Relaxed structures: TaNbN2

Biaxial strain was applied to TaNbN2 in the (0001) plane. Positive strain is tensile. The atoms and the rest of the lattice relaxed, so that the only stress is the imposed one.

TaNbN2 (P-6), relaxed in PBEsol (VASP):
{"group": "P-6", "cell": {"a": 5.19, "c": 5.785}, "sites": [["N", "6l", 0.0574, 0.3321, 0.2509], ["Nb", "1a", 0, 0, 0], ["Nb", "1c", "1/3", "2/3", 0], ["Nb", "1d", "1/3", "2/3", 0.5], ["Ta", "1b", 0, 0, 0.5], ["Ta", "2i", "2/3", "1/3", 0.2513]]}

TaNbN2 (P-6), -0.8% biaxial strain in the (0001) plane, relaxed in PBEsol (VASP):
{"group": "P-6", "cell": {"a": 5.149, "c": 5.81}, "sites": [["N", "6l", 0.0587, 0.3322, 0.2508], ["Nb", "1a", 0, 0, 0], ["Nb", "1c", "1/3", "2/3", 0], ["Nb", "1d", "1/3", "2/3", 0.5], ["Ta", "1b", 0, 0, 0.5], ["Ta", "2i", "2/3", "1/3", 0.2513]]}

TaNbN2 (P-6), -1.6% biaxial strain in the (0001) plane, relaxed in PBEsol (VASP):
{"group": "P-6", "cell": {"a": 5.107, "c": 5.838}, "sites": [["N", "6l", 0.0601, 0.3323, 0.2508], ["Nb", "1a", 0, 0, 0], ["Nb", "1c", "1/3", "2/3", 0], ["Nb", "1d", "1/3", "2/3", 0.5], ["Ta", "1b", 0, 0, 0.5], ["Ta", "2i", "2/3", "1/3", 0.2512]]}

TaNbN2 (P-6), -2.4% biaxial strain in the (0001) plane, relaxed in PBEsol (VASP):
{"group": "P-6", "cell": {"a": 5.066, "c": 5.866}, "sites": [["N", "6l", 0.0616, 0.3325, 0.2506], ["Nb", "1a", 0, 0, 0], ["Nb", "1c", "1/3", "2/3", 0], ["Nb", "1d", "1/3", "2/3", 0.5], ["Ta", "1b", 0, 0, 0.5], ["Ta", "2i", "2/3", "1/3", 0.2512]]}

TaNbN2 (P-6), -2.4% biaxial strain in the (0001) plane, other dimensions held, relaxed in PBEsol (VASP):
{"group": "P-6", "cell": {"a": 5.066, "c": 5.785}, "sites": [["N", "6l", 0.0614, 0.3325, 0.2506], ["Nb", "1a", 0, 0, 0], ["Nb", "1c", "1/3", "2/3", 0], ["Nb", "1d", "1/3", "2/3", 0.5], ["Ta", "1b", 0, 0, 0.5], ["Ta", "2i", "2/3", "1/3", 0.2511]]}
